Relaxed structures: TiVO3

In TiVO3, every V atom was replaced by La or Ir. Each began in the structure of TiVO3, and the atoms and the lattice relaxed within its symmetry.

TiLaO3 (R-3), spin-polarized, relaxed in PBE (Quantum ESPRESSO):
{"group": "R-3", "cell": {"a": 5.619, "c": 15.31}, "sites": [["La", "6c", 0, 0, 0.3695], ["O", "18f", 0.0142, 0.6208, 0.4258], ["Ti", "6c", 0, 0, 0.1587]]}

TiIrO3 (R-3), relaxed in PBE (Quantum ESPRESSO):
{"group": "R-3", "cell": {"a": 5.258, "c": 13.716}, "sites": [["Ir", "6c", 0, 0, 0.3408], ["O", "18f", 0.0029, 0.6803, 0.7518], ["Ti", "6c", 0, 0, 0.151]]}
